Monoclinic W4S3O5 from first principles

W4S3O5 was built from WS2 (R3m) by replacing 62.5% of the S by O in an ordered pattern.

The geometry is from PBE+D3(BJ) (420 eV cutoff) under symmetry constraints. Single-point runs followed with the hybrid HSEsol. Values from the machine-learned potential MACE-MPA-0+D3(BJ) follow a separate relaxation.

Computing times, on virtual CPUs of a shared Intel Xeon (Granite Rapids) server
Method | k-points | One run
PBE+D3(BJ) | 6×6×5 | 2.4 min on 1 CPU
r2SCAN+rVV10 | 6×6×5 | 66 s on 2 CPUs
HSEsol | 3×3×3 | 5.1 min on 1 CPU
MACE-MPA-0+D3(BJ) | n/a | under 1 s on 1 CPU
One run is the wall time to compute the 12-atom cell from scratch, at fixed geometry with those k-points, plus any analysis of its bands, orbitals and charges, which differs between methods.

The HSEsol k-mesh misses a band edge, which was reached by a step of 0.11 eV along the PBE+D3(BJ) bands. Spin-orbit coupling is left out of the properties listed below, though the crystal holds W. The formation energy's elemental references include the S8 molecule.

The crystal is monoclinic (Cm). Its primitive cell in extended XYZ format, in Å:
12
Lattice="2.9411 5.0438 0.3651 2.9411 -5.0438 -0.3651 0 -3.7559 -6.1254" pbc="T T T"
O 2.941 3.447 -0.879
O 2.941 -1.571 -1.289
O 2.941 -5.569 -5.001
O 1.461 -2.974 -4.874
O 4.421 -2.974 -4.874
S 4.401 0.947 -1.595
S 1.481 0.947 -1.595
S 2.941 -0.554 -4.158
W 2.941 1.282 -5.734
W 1.492 -6.266 -6.278
W 4.391 -6.266 -6.278
W 2.941 -3.781 -6.106

Property | Method and value
Band gap (eV) | PBE+D3(BJ) gives 1.07, HSEsol gives 1.64
Formation energy (eV/atom) | PBE+D3(BJ) gives −1.494
Volume per atom (Å³) | PBE+D3(BJ) gives 14.47, MACE-MPA-0+D3(BJ) gives 18.35
Bulk modulus (GPa) | MACE-MPA-0+D3(BJ) gives 43

In PBE+D3(BJ) the gap is indirect; the valence edge is mainly W d and O p; the conduction edge is mainly W d.

At 0 K, MACE-MPA-0+D3(BJ) finds no imaginary vibration in a supercell of 48 atoms.